Computed properties of MgZn2Hg2S3Se2 (C2)

This crystal was derived from CdZn4S3Se2 (I-4m2; itself made from ZnS by substitution) by replacing Cd by Mg, then replacing 50% of the Zn by Hg in an ordered pattern.

How was it computed?
HSE06: hybrid DFT (VASP), gave the structure
r2SCAN: meta-GGA DFT (VASP), relaxed for itself

Computing times, on virtual CPUs of a shared Intel Xeon server
Method | k-points | One run
HSE06 (VASP) | 2×2×2 | 8.7 min on 16 CPUs
r2SCAN (VASP) | 4×4×4 | 4.6 min on 16 CPUs
revPBE0 (VASP) | 2×2×2 | 6.2 min on 16 CPUs
One run is the wall time to compute the 20-atom cell from scratch, at fixed geometry with those k-points, plus any analysis of its bands, orbitals and charges, which differs between methods. Semilocal runs correct the energies, forces and stresses of HSE06 (VASP) for a coarse k-mesh, and a single run's time leaves them out.

Spin-orbit coupling is left out of the properties listed below, though the crystal holds Hg. The formation energy's elemental references include the S8 molecule. The HSE06 k-mesh is coarse, which can put its gap about 0.1 eV off.

Where are the atoms?
The crystal is monoclinic (C2). Its primitive cell in POSCAR format:
MgZn2Hg2S3Se2
1.0
-4.0805 4.0634 0
-4.0961 -4.079 0
-2.048 -2.0395 14.4527
S Hg Zn Se Mg
6 4 4 4 2
Direct
0.7472 0.5675 0.3124
0.2528 0.1201 0.3124
0.7343 0.0109 0.5041
0.2657 0.485 0.5041
0.7566 0.4176 0.6756
0.2434 0.9069 0.6756
0.5 0.8944 0.2111
0 0.7963 0.4075
0 0.606 0.7881
0.5 0.1123 0.7754
0 0.3898 0.2204
0.5 0.2961 0.4078
0.5 0.7049 0.5902
0 0.2056 0.5888
0.7418 0.8063 0.899
0.2582 0.2947 0.899
0.7704 0.2108 0.1102
0.2296 0.6789 0.1102
0 0.9986 0.0028
0.5 0.4973 0.0054

What does the calculation predict?
Property | HSE06 | r2SCAN
Band gap (eV) | 1.74 | 1.19
Formation energy (eV/atom) | −0.735 | −0.739
Volume per atom (Å³) | 24.06 | 23.87

In HSE06 the gap is direct in this ordered cell; the valence edge is mainly Se p and S p. revPBE0 typically makes a semiconductor's gap 0.6 eV too wide. The hybrid revPBE0 in the program VASP disagrees on the band gap, giving 2.43 eV. PBEsol in the program VASP disagrees on the band gap, giving 0.72 eV.

What is known of its stability?
At 0 K, the machine-learned potential PET-OMat-S finds no imaginary vibration in a supercell of 80 atoms. Its HSE06 energy of mixing from MgZn4S3Se2 and MgHg4S3Se2 in the I-4m2 structure is +3 meV/atom.